Relaxed structures: SnSi3C2Ge2

In SnSi3C2Ge2, one Sn atom in 4 was replaced by Ga, In or Sb. All runs used one cell of 32 atoms, in which the atoms and the lattice relaxed.

SnSi3C2Ge2 (P3m1), relaxed in r2SCAN:
{"group": "P3m1", "cell": {"a": 3.607, "c": 12.039}, "sites": [["C", "1b", "1/3", "2/3", 0.2483], ["C", "1c", "2/3", "1/3", 0.7676], ["Ge", "1a", 0, 0, 0.0063], ["Ge", "1a", 0, 0, 0.4883], ["Si", "1a", 0, 0, 0.2028], ["Si", "1b", "1/3", "2/3", 0.408], ["Si", "1c", "2/3", "1/3", 0.9251], ["Sn", "1a", 0, 0, 0.7056]]}

Ga substituting for Sn in SnSi3C2Ge2 (P3m1), 1 in 4, relaxed in r2SCAN:
{"group": "P3m1", "cell": {"a": 7.123, "c": 12.067}, "sites": [["C", "1b", "1/3", "2/3", 0.7671], ["C", "1c", "2/3", "1/3", 0.2483], ["C", "3d", 0.1658, 0.3315, 0.2484], ["C", "3d", 0.3223, 0.1612, 0.7647], ["Ga", "1a", 0, 0, 0.7131], ["Ge", "1a", 0, 0, 0.0073], ["Ge", "1a", 0, 0, 0.5032], ["Ge", "3d", 0.0024, 0.5012, 0.4895], ["Ge", "3d", 0.5008, 0.0017, 0.0063], ["Si", "1a", 0, 0, 0.2025], ["Si", "1b", "1/3", "2/3", 0.9228], ["Si", "1c", "2/3", "1/3", 0.4075], ["Si", "3d", 0.1627, 0.3253, 0.4078], ["Si", "3d", 0.3312, 0.1656, 0.92], ["Si", "3d", 0.5003, 0.0006, 0.2027], ["Sn", "3d", 0.5008, 0.0016, 0.7061]]}

Ga substituting for Sn in SnSi3C2Ge2 (P3m1), 1 in 4, relaxed in PBEsol:
{"group": "P3m1", "cell": {"a": 7.09, "c": 12.075}, "sites": [["C", "1b", "1/3", "2/3", 0.767], ["C", "1c", "2/3", "1/3", 0.2476], ["C", "3d", 0.1654, 0.3307, 0.2473], ["C", "3d", 0.3223, 0.1611, 0.764], ["Ga", "1a", 0, 0, 0.7148], ["Ge", "1a", 0, 0, 0.008], ["Ge", "1a", 0, 0, 0.5053], ["Ge", "3d", 0.0036, 0.5018, 0.4897], ["Ge", "3d", 0.5011, 0.0022, 0.0076], ["Si", "1a", 0, 0, 0.2032], ["Si", "1b", "1/3", "2/3", 0.9228], ["Si", "1c", "2/3", "1/3", 0.4063], ["Si", "3d", 0.1616, 0.3232, 0.4059], ["Si", "3d", 0.3314, 0.1657, 0.9194], ["Si", "3d", 0.5007, 0.0014, 0.2042], ["Sn", "3d", 0.5007, 0.0015, 0.7062]]}

In substituting for Sn in SnSi3C2Ge2 (P3m1), 1 in 4, relaxed in r2SCAN:
{"group": "P3m1", "cell": {"a": 7.174, "c": 12.123}, "sites": [["C", "1b", "1/3", "2/3", 0.7679], ["C", "1c", "2/3", "1/3", 0.2488], ["C", "3d", 0.1674, 0.3348, 0.2477], ["C", "3d", 0.3388, 0.1694, 0.7685], ["Ge", "1a", 0, 0, 0.0056], ["Ge", "1a", 0, 0, 0.4917], ["Ge", "3d", 0.0016, 0.5008, 0.4898], ["Ge", "3d", 0.5003, 0.0006, 0.0073], ["In", "1a", 0, 0, 0.7074], ["Si", "1a", 0, 0, 0.2015], ["Si", "1b", "1/3", "2/3", 0.9236], ["Si", "1c", "2/3", "1/3", 0.4075], ["Si", "3d", 0.0012, 0.5006, 0.2024], ["Si", "3d", 0.1651, 0.3303, 0.4061], ["Si", "3d", 0.3349, 0.1675, 0.922], ["Sn", "3d", 0.5013, 0.0026, 0.7075]]}

In substituting for Sn in SnSi3C2Ge2 (P3m1), 1 in 4, relaxed in PBEsol:
{"group": "P3m1", "cell": {"a": 7.14, "c": 12.124}, "sites": [["C", "1b", "1/3", "2/3", 0.7674], ["C", "1c", "2/3", "1/3", 0.2479], ["C", "3d", 0.1673, 0.3345, 0.2467], ["C", "3d", 0.3384, 0.1692, 0.7679], ["Ge", "1a", 0, 0, 0.0068], ["Ge", "1a", 0, 0, 0.4931], ["Ge", "3d", 0.002, 0.501, 0.4903], ["Ge", "3d", 0.5003, 0.0006, 0.0085], ["In", "1a", 0, 0, 0.7082], ["Si", "1a", 0, 0, 0.2029], ["Si", "1b", "1/3", "2/3", 0.923], ["Si", "1c", "2/3", "1/3", 0.4063], ["Si", "3d", 0.0009, 0.5005, 0.2039], ["Si", "3d", 0.1648, 0.3296, 0.4047], ["Si", "3d", 0.335, 0.1675, 0.9215], ["Sn", "3d", 0.5012, 0.0024, 0.7073]]}

Sb substituting for Sn in SnSi3C2Ge2 (P3m1), 1 in 4, relaxed in r2SCAN:
{"group": "P3m1", "cell": {"a": 7.248, "c": 12.007}, "sites": [["C", "1b", "1/3", "2/3", 0.7676], ["C", "1c", "2/3", "1/3", 0.2476], ["C", "3d", 0.1668, 0.3336, 0.2481], ["C", "3d", 0.3322, 0.1661, 0.768], ["Ge", "1a", 0, 0, 0.0073], ["Ge", "1a", 0, 0, 0.483], ["Ge", "3d", 0.0007, 0.5004, 0.006], ["Ge", "3d", 0.5006, 0.0012, 0.4875], ["Sb", "1a", 0, 0, 0.7054], ["Si", "1a", 0, 0, 0.2049], ["Si", "1b", "1/3", "2/3", 0.926], ["Si", "1c", "2/3", "1/3", 0.4071], ["Si", "3d", 0.0003, 0.5002, 0.2032], ["Si", "3d", 0.1682, 0.3364, 0.4077], ["Si", "3d", 0.3331, 0.1665, 0.9276], ["Sn", "3d", 0.0019, 0.501, 0.7049]]}

Sb substituting for Sn in SnSi3C2Ge2 (P3m1), 1 in 4, relaxed in PBEsol:
{"group": "P3m1", "cell": {"a": 7.211, "c": 12.011}, "sites": [["C", "1b", "1/3", "2/3", 0.7671], ["C", "1c", "2/3", "1/3", 0.2465], ["C", "3d", 0.1672, 0.3344, 0.2471], ["C", "3d", 0.3324, 0.1662, 0.7678], ["Ge", "1a", 0, 0, 0.0091], ["Ge", "1a", 0, 0, 0.4824], ["Ge", "3d", 0.0008, 0.5004, 0.0077], ["Ge", "3d", 0.5008, 0.0015, 0.4881], ["Sb", "1a", 0, 0, 0.7048], ["Si", "1a", 0, 0, 0.2074], ["Si", "1b", "1/3", "2/3", 0.925], ["Si", "1c", "2/3", "1/3", 0.4054], ["Si", "3d", 0.0008, 0.5004, 0.2052], ["Si", "3d", 0.1685, 0.337, 0.4061], ["Si", "3d", 0.3332, 0.1666, 0.9266], ["Sn", "3d", 0.0016, 0.5008, 0.705]]}
